Relaxed structures: PtCu

Films of PtCu with (10-10) faces were cut to different thicknesses. Each has the bulk's composition, and bare surfaces. Indices refer to the conventional cell of the ordered crystal (R-3m). On the cubic axes of the simpler crystal in which Cu and Pt aren't told apart, (10-10) is of the type {211}. The in-plane lattice was held at the bulk's, and all atoms relaxed.

PtCu (R-3m), relaxed in PBE (Quantum ESPRESSO):
{"group": "R-3m", "cell": {"a": 2.733, "c": 12.944}, "sites": [["Cu", "3a", 0, 0, 0], ["Pt", "3b", 0, 0, 0.5]]}

The (10-10) surface of PtCu (R-3m), 3.9 Å film, relaxed in PBE (Quantum ESPRESSO):
10
Lattice="12.9444 0 0 0 2.7332 0 0 0 16.1587" pbc="T T F"
Pt 10.537 1.367 6.81
Cu 8.382 0 7.05
Cu 4.134 1.367 7.015
Pt 1.954 0 7.074
Cu 0 1.367 8.079
Pt 6.472 1.367 8.079
Cu 4.562 0 9.109
Pt 10.991 0 9.084
Cu 8.81 1.367 9.144
Pt 2.408 1.367 9.349

The (10-10) surface of PtCu (R-3m), 4.7 Å film, relaxed in PBE (Quantum ESPRESSO):
12
Lattice="12.9444 0 0 0 2.7332 0 0 0 16.9483" pbc="T T F"
Pt 10.579 1.367 6.61
Cu 4.225 1.367 6.869
Pt 2.109 0 7.31
Cu 8.51 0 7.302
Cu 12.883 1.367 7.862
Pt 6.447 1.367 8.014
Pt 10.812 0 8.935
Cu 4.376 0 9.086
Pt 2.206 1.367 9.638
Cu 8.749 1.367 9.646
Cu 0.09 0 10.08
Pt 6.68 0 10.339

The (10-10) surface of PtCu (R-3m), 5.5 Å film, relaxed in PBE (Quantum ESPRESSO):
14
Lattice="12.9444 0 0 0 2.7332 0 0 0 17.738" pbc="T T F"
Pt 10.649 1.367 6.578
Cu 4.247 1.367 6.713
Cu 8.553 0 7.301
Pt 2.146 0 7.376
Pt 6.481 1.367 7.98
Cu 12.937 1.367 8.001
Cu 4.315 0 8.869
Pt 10.787 0 8.869
Cu 8.637 1.367 9.737
Pt 2.149 1.367 9.758
Cu 0.077 0 10.437
Pt 6.483 0 10.362
Cu 4.383 1.367 11.025
Pt 10.925 1.367 11.16

The (10-10) surface of PtCu (R-3m), 6.3 Å film, relaxed in PBE (Quantum ESPRESSO):
16
Lattice="12.9444 0 0 0 2.7332 0 0 0 18.5277" pbc="T T F"
Pt 10.594 1.367 6.632
Cu 4.255 1.367 6.758
Pt 2.12 0 7.255
Cu 8.506 0 7.321
Cu 12.918 1.367 7.934
Pt 6.434 1.367 8.064
Cu 4.297 0 8.931
Pt 10.869 0 8.934
Pt 2.076 1.367 9.594
Cu 8.648 1.367 9.597
Pt 6.51 0 10.463
Cu 0.026 0 10.593
Cu 4.438 1.367 11.206
Pt 10.825 1.367 11.272
Cu 8.69 0 11.77
Pt 2.351 0 11.895
